Relaxed structures: Ti2GaAl

Films of Ti2GaAl with (110) faces were cut to different thicknesses. Each has the bulk's composition, and bare surfaces. Indices refer to the conventional cell of the ordered crystal (Pmmm). On the tetragonal axes of the simpler crystal in which Al and Ga aren't told apart, (110) is of the type {101}. The in-plane lattice was held at the bulk's, and all atoms relaxed.

The (110) surface of Ti2GaAl (Pmmm), 4.6 Å film, relaxed in PBE (GPAW):
8
Lattice="5.6269 0 0 0 4.9213 0 0 0 15.3131" pbc="T T F"
Al 0 3.261 6.42
Ga 2.813 3.26 6.436
Ti 1.393 0.832 6.576
Ti 4.234 0.832 6.576
Ti 1.393 4.147 8.737
Ti 4.234 4.147 8.737
Al 0 1.718 8.893
Ga 2.813 1.719 8.877

The (110) surface of Ti2GaAl (Pmmm), 6.9 Å film, relaxed in PBE (GPAW):
12
Lattice="5.6269 0 0 0 4.9213 0 0 0 17.6262" pbc="T T F"
Al 0 3.251 6.406
Ga 2.813 3.255 6.387
Ti 1.413 0.809 6.587
Ti 4.214 0.809 6.587
Al 0 1.679 8.813
Ga 2.813 1.679 8.813
Ti 1.403 4.139 8.813
Ti 4.224 4.139 8.813
Ti 1.413 2.549 11.039
Ti 4.214 2.549 11.039
Al 0 0.106 11.22
Ga 2.813 0.102 11.239

The (110) surface of Ti2GaAl (Pmmm), 9.3 Å film, relaxed in PBE (GPAW):
16
Lattice="5.6269 0 0 0 4.9213 0 0 0 19.9393" pbc="T T F"
Al 0 3.243 6.414
Ga 2.813 3.246 6.385
Ti 1.414 0.795 6.57
Ti 4.213 0.795 6.57
Al 0 1.677 8.8
Ga 2.813 1.68 8.805
Ti 1.406 4.137 8.831
Ti 4.221 4.137 8.831
Al 0 0.058 11.139
Ga 2.813 0.056 11.135
Ti 1.406 2.52 11.108
Ti 4.221 2.52 11.108
Ti 1.414 0.941 13.369
Ti 4.213 0.941 13.369
Al 0 3.414 13.525
Ga 2.813 3.411 13.554
